Relaxed structures: Ba2HfBiO6

In Ba2HfBiO6, every Ba atom was replaced by Ca or Sr. Each began in the structure of Ba2HfBiO6, and the atoms and the lattice relaxed within its symmetry.

Ca2HfBiO6 (C2/m), unstable to distortion according to a learned potential, relaxed in PBEsol (VASP):
{"group": "C2/m", "cell": {"a": 9.911, "b": 5.84, "c": 5.738, "beta": 124.48}, "sites": [["Bi", "2a", 0, 0, 0], ["Ca", "4i", 0.2484, 0, 0.7162], ["Hf", "2d", 0, 0.5, 0.5], ["O", "4i", 0.2371, 0.5, 0.8673], ["O", "8j", 0.0742, 0.2571, 0.3353]]}

Sr2HfBiO6 (started in P-1), unstable to distortion according to a learned potential, relaxed in PBEsol (VASP) (doubtful: it relaxed to a cell whose proportions differ from the given one's by over 8%):
{"group": "C2/m", "cell": {"a": 10.142, "b": 5.899, "c": 5.925, "beta": 125.13}, "sites": [["Bi", "2a", 0, 0, 0], ["Hf", "2d", 0, 0.5, 0.5], ["O", "4i", 0.2389, 0.5, 0.8379], ["O", "8j", 0.0566, 0.2576, 0.3176], ["Sr", "4i", 0.2486, 0, 0.7315]]}

Ca2HfBiO6 (P-1), held on the lattice of Ba2HfBiO6, relaxed in r2SCAN (VASP):
{"group": "P-1", "cell": {"a": 6.019, "b": 6.021, "c": 6.039, "alpha": 60.21, "beta": 60.16, "gamma": 89.95}, "sites": [["Bi", "1a", 0, 0, 0], ["Ca", "2i", 0.2126, 0.7106, 0.5406], ["Hf", "1e", 0.5, 0.5, 0], ["O", "2i", 0.1935, 0.333, 0.996], ["O", "2i", 0.1957, 0.3339, 0.4765], ["O", "2i", 0.3829, 0.8546, 0.8797]]}

Ca2HfBiO6 (P-1), held on the lattice of Ba2HfBiO6, relaxed in PBEsol (VASP):
{"group": "P-1", "cell": {"a": 5.982, "b": 5.986, "c": 6.008, "alpha": 60.29, "beta": 60.2, "gamma": 89.93}, "sites": [["Bi", "1a", 0, 0, 0], ["Ca", "2i", 0.21, 0.708, 0.5434], ["Hf", "1e", 0.5, 0.5, 0], ["O", "2i", 0.1914, 0.3353, 0.9957], ["O", "2i", 0.1941, 0.3359, 0.4763], ["O", "2i", 0.3857, 0.857, 0.8772]]}
